Relaxed structures: Ca2Au6Sb

Films of Ca2Au6Sb with (10-10) faces were cut to different thicknesses. Each has the bulk's composition, and bare surfaces. Indices refer to the conventional cell of the ordered crystal (P-3m1). The in-plane lattice was held at the bulk's, and all atoms relaxed.

Ca2Au6Sb (P-3m1), relaxed in PBEsol:
{"group": "P-3m1", "cell": {"a": 6.35, "c": 5.46}, "sites": [["Au", "6i", 0.1886, 0.3772, 0.3283], ["Ca", "2d", "1/3", "2/3", 0.8308], ["Sb", "1a", 0, 0, 0]]}

The (10-10) surface of Ca2Au6Sb (P-3m1), 5.5 Å film, relaxed in r2SCAN:
9
Lattice="5.4724 0 0 0 6.4326 0 0 0 17.148" pbc="T T F"
Au 3.436 3.216 6.792
Ca 4.226 0 7.162
Au 1.49 1.34 7.215
Au 1.49 5.093 7.215
Sb 0 3.216 8.574
Au 3.982 1.34 9.933
Au 3.982 5.093 9.933
Ca 1.247 0 9.986
Au 2.036 3.216 10.356

The (10-10) surface of Ca2Au6Sb (P-3m1), 5.5 Å film, relaxed in PBEsol:
9
Lattice="5.4598 0 0 0 6.3499 0 0 0 17.148" pbc="T T F"
Au 3.492 3.175 6.733
Ca 4.355 0 7.059
Au 1.622 1.328 7.374
Au 1.622 5.022 7.374
Sb 0 3.175 8.574
Au 3.838 1.328 9.774
Au 3.838 5.022 9.774
Ca 1.105 0 10.089
Au 1.968 3.175 10.415

The (10-10) surface of Ca2Au6Sb (P-3m1), 11.0 Å film, relaxed in r2SCAN:
18
Lattice="5.4724 0 0 0 6.4326 0 0 0 22.6471" pbc="T T F"
Au 3.471 3.216 6.565
Ca 4.449 0 6.927
Au 1.69 1.331 7.437
Au 1.69 5.101 7.437
Sb 5.47 3.216 8.511
Au 3.717 1.398 9.643
Au 3.717 5.034 9.643
Ca 0.947 0 10.333
Au 1.772 3.216 10.595
Au 3.7 0 12.052
Ca 4.525 3.216 12.314
Au 1.755 1.818 13.004
Au 1.755 4.615 13.004
Sb 0.003 0 14.136
Au 3.782 1.885 15.21
Au 3.782 4.548 15.21
Ca 1.023 3.216 15.72
Au 2.001 0 16.082

The (10-10) surface of Ca2Au6Sb (P-3m1), 11.0 Å film, relaxed in PBEsol:
18
Lattice="5.4598 0 0 0 6.3499 0 0 0 22.6471" pbc="T T F"
Au 3.476 3.175 6.638
Ca 4.465 0 6.985
Au 1.717 1.323 7.525
Au 1.717 5.027 7.525
Sb 5.452 3.175 8.533
Au 3.701 1.388 9.665
Au 3.701 4.962 9.665
Ca 0.943 0 10.368
Au 1.77 3.175 10.597
Au 3.689 0 12.05
Ca 4.517 3.175 12.279
Au 1.758 1.787 12.982
Au 1.758 4.563 12.982
Sb 0.008 0 14.115
Au 3.743 1.852 15.122
Au 3.743 4.498 15.122
Ca 0.994 3.175 15.662
Au 1.984 0 16.009

The (10-10) surface of Ca2Au6Sb (P-3m1), 16.5 Å film, relaxed in r2SCAN:
27
Lattice="5.4724 0 0 0 6.4326 0 0 0 28.1463" pbc="T T F"
Au 3.51 3.216 6.518
Ca 4.506 0 6.908
Au 1.746 1.331 7.429
Au 1.746 5.101 7.429
Sb 0.018 3.216 8.425
Au 3.763 1.415 9.621
Au 3.763 5.018 9.621
Ca 0.984 0 10.332
Au 1.773 3.216 10.569
Au 3.675 0 11.988
Ca 4.557 3.216 12.253
Au 1.794 1.83 13.003
Au 1.794 4.603 13.003
Sb 0 0 14.073
Au 3.679 1.83 15.143
Au 3.679 4.603 15.143
Ca 0.916 3.216 15.893
Au 1.797 0 16.158
Au 3.699 3.216 17.577
Ca 4.488 0 17.815
Au 1.709 1.415 18.525
Au 1.709 5.018 18.525
Sb 5.454 3.216 19.722
Au 3.726 1.331 20.717
Au 3.726 5.101 20.717
Ca 0.966 0 21.238
Au 1.963 3.216 21.628

The (10-10) surface of Ca2Au6Sb (P-3m1), 16.5 Å film, relaxed in PBEsol:
27
Lattice="5.4598 0 0 0 6.3499 0 0 0 28.1463" pbc="T T F"
Au 3.515 3.175 6.639
Ca 4.506 0 6.989
Au 1.757 1.322 7.529
Au 1.757 5.028 7.529
Sb 0.025 3.175 8.501
Au 3.735 1.401 9.664
Au 3.735 4.949 9.664
Ca 0.972 0 10.385
Au 1.784 3.175 10.615
Au 3.666 0 12.018
Ca 4.55 3.175 12.268
Au 1.797 1.799 13.024
Au 1.797 4.551 13.024
Sb 0 0 14.073
Au 3.663 1.799 15.122
Au 3.663 4.551 15.122
Ca 0.91 3.175 15.878
Au 1.793 0 16.129
Au 3.676 3.175 17.531
Ca 4.488 0 17.762
Au 1.724 1.401 18.482
Au 1.724 4.949 18.482
Sb 5.435 3.175 19.645
Au 3.703 1.322 20.617
Au 3.703 5.028 20.617
Ca 0.953 0 21.158
Au 1.945 3.175 21.507

The (10-10) surface of Ca2Au6Sb (P-3m1), 22.0 Å film, relaxed in r2SCAN:
36
Lattice="5.4724 0 0 0 6.4326 0 0 0 33.6454" pbc="T T F"
Au 3.462 3.216 6.512
Ca 4.448 0 6.875
Au 1.688 1.329 7.387
Au 1.688 5.104 7.387
Sb 5.451 3.216 8.413
Au 3.72 1.409 9.579
Au 3.72 5.024 9.579
Ca 0.951 0 10.307
Au 1.752 3.216 10.539
Au 3.687 0 11.956
Ca 4.553 3.216 12.213
Au 1.797 1.832 12.975
Au 1.797 4.601 12.975
Sb 0.003 0 14.024
Au 3.69 1.824 15.091
Au 3.69 4.608 15.091
Ca 0.931 3.216 15.894
Au 1.803 0 16.147
Au 3.669 3.216 17.499
Ca 4.541 0 17.751
Au 1.783 1.392 18.554
Au 1.783 5.04 18.554
Sb 5.469 3.216 19.621
Au 3.676 1.385 20.67
Au 3.676 5.048 20.67
Ca 0.92 0 21.432
Au 1.785 3.216 21.69
Au 3.72 0 23.106
Ca 4.521 3.216 23.339
Au 1.752 1.807 24.066
Au 1.752 4.625 24.066
Sb 0.021 0 25.232
Au 3.785 1.887 26.258
Au 3.785 4.545 26.258
Ca 1.024 3.216 26.771
Au 2.01 0 27.133

The (10-10) surface of Ca2Au6Sb (P-3m1), 22.0 Å film, relaxed in PBEsol:
36
Lattice="5.4598 0 0 0 6.3499 0 0 0 33.6454" pbc="T T F"
Au 3.484 3.175 6.671
Ca 4.462 0 6.984
Au 1.711 1.32 7.516
Au 1.711 5.03 7.516
Sb 0.003 3.175 8.524
Au 3.704 1.394 9.653
Au 3.704 4.956 9.653
Ca 0.948 0 10.386
Au 1.775 3.175 10.618
Au 3.674 0 12.018
Ca 4.545 3.175 12.262
Au 1.798 1.801 13.026
Au 1.798 4.549 13.026
Sb 0.006 0 14.066
Au 3.67 1.795 15.105
Au 3.67 4.555 15.105
Ca 0.924 3.175 15.905
Au 1.806 0 16.152
Au 3.654 3.175 17.493
Ca 4.535 0 17.741
Au 1.789 1.38 18.54
Au 1.789 4.97 18.54
Sb 5.454 3.175 19.579
Au 3.662 1.374 20.62
Au 3.662 4.976 20.62
Ca 0.914 0 21.384
Au 1.785 3.175 21.628
Au 3.685 0 23.028
Ca 4.512 3.175 23.259
Au 1.756 1.781 23.992
Au 1.756 4.569 23.992
Sb 5.457 0 25.121
Au 3.749 1.855 26.129
Au 3.749 4.495 26.129
Ca 0.998 3.175 26.661
Au 1.976 0 26.975
